Cd4Zn2S3Te3 (Cm)

Cd4Zn2S3Te3 was derived from Cd4Hg2S3Te3 (Cm; itself made from CdS by substitution) by replacing Hg by Zn.

Method
HSE06: hybrid DFT (VASP), gave the structure
r2SCAN: meta-GGA DFT (VASP), relaxed for itself
PET-OMAD-S: machine-learned potential, relaxed for itself

Computing times, on virtual CPUs of a shared Intel Xeon server
Method | k-points | One run
HSE06 (VASP) | 3×2×3 | 6.3 min on 16 CPUs
r2SCAN (VASP) | 6×4×6 | 3.4 min on 16 CPUs
mBEEF (VASP) | 6×4×6 | 6.7 min on 8 CPUs
PET-OMAD-S | n/a | under 1 s on 1 CPU
One run is the wall time to compute the 12-atom cell from scratch, at fixed geometry with those k-points, plus any analysis of its bands, orbitals and charges, which differs between methods. Semilocal runs correct the energies, forces and stresses of HSE06 (VASP) for a coarse k-mesh, and a single run's time leaves them out.

Spin-orbit coupling is left out of the properties listed below, though the crystal holds Te. The formation energy's elemental references include the S8 molecule. The HSE06 k-mesh is coarse, which can put its gap about 0.1 eV off.

Structure
The crystal is monoclinic (Cm). Its primitive cell in POSCAR format:
Cd4Zn2S3Te3
1.0
0 4.2543 0
0.0079 0 6.9255
11.3895 -2.1271 0.0123
S Cd Te Zn
3 4 3 2
Direct
0.438 0.1266 0.8761
0.9003 0.6281 0.8007
0.1059 0.113 0.2119
0.794 0.5228 0.5881
0.2151 0.0239 0.4302
0.1083 0.4771 0.2165
0.5478 0.0269 0.0956
0.7897 0.1191 0.5795
0.2218 0.6223 0.4436
0.5435 0.6193 0.0869
0.4363 0.4789 0.8727
0.8991 0.98 0.7982

Zn has 3 S at 2.44 to 2.52 and 1 Te at 2.63 to 2.67 Å.

Stability
At 0 K, PET-OMAD-S finds no imaginary vibration in a supercell of 48 atoms.

Properties
Property | HSE06 | r2SCAN | PET-OMAD-S
Band gap (eV) | 1.01 | 0.56 | n/a
Formation energy (eV/atom) | −0.619 | −0.623 | −0.465
Volume per atom (Å³) | 27.96 | 27.77 | 27.02
Bulk modulus (GPa) | n/a | n/a | 49
Harmonic-mean electron mass (m_e) | n/a | 0.125 | n/a
Harmonic-mean hole mass (m_e) | n/a | 0.28 | n/a

In HSE06 the gap is direct; the valence edge is mainly Te p. PBEsol in the program VASP disagrees on the band gap, giving 0.07 eV.